Relaxed structures: CdTe

A uniaxial stress strained CdTe along [111]. Positive strain is tensile. The atoms and the rest of the lattice relaxed, so that the only stress is the imposed one.

CdTe (F-43m), -2.4% uniaxial strain along [111], relaxed in r2SCAN (VASP):
{"group": "R3m", "cell": {"a": 4.67, "c": 11.086}, "sites": [["Cd", "3a", 0, 0, 0.9978], ["Te", "3a", 0, 0, 0.2522]]}

CdTe (F-43m), -1.2% uniaxial strain along [111], relaxed in r2SCAN (VASP):
{"group": "R3m", "cell": {"a": 4.654, "c": 11.223}, "sites": [["Cd", "3a", 0, 0, 0.9989], ["Te", "3a", 0, 0, 0.2511]]}

CdTe (F-43m), +1.2% uniaxial strain along [111], relaxed in r2SCAN (VASP):
{"group": "R3m", "cell": {"a": 4.621, "c": 11.495}, "sites": [["Cd", "3a", 0, 0, 0.999], ["Te", "3a", 0, 0, 0.751]]}

CdTe (F-43m), +2.4% uniaxial strain along [111], relaxed in r2SCAN (VASP):
{"group": "R3m", "cell": {"a": 4.606, "c": 11.632}, "sites": [["Cd", "3a", 0, 0, 0.0019], ["Te", "3a", 0, 0, 0.2481]]}

CdTe (F-43m), +2.4% uniaxial strain along [111], other dimensions held, relaxed in r2SCAN (VASP):
{"group": "R3m", "cell": {"a": 4.637, "c": 11.632}, "sites": [["Cd", "3a", 0, 0, 0.9986], ["Te", "3a", 0, 0, 0.7514]]}
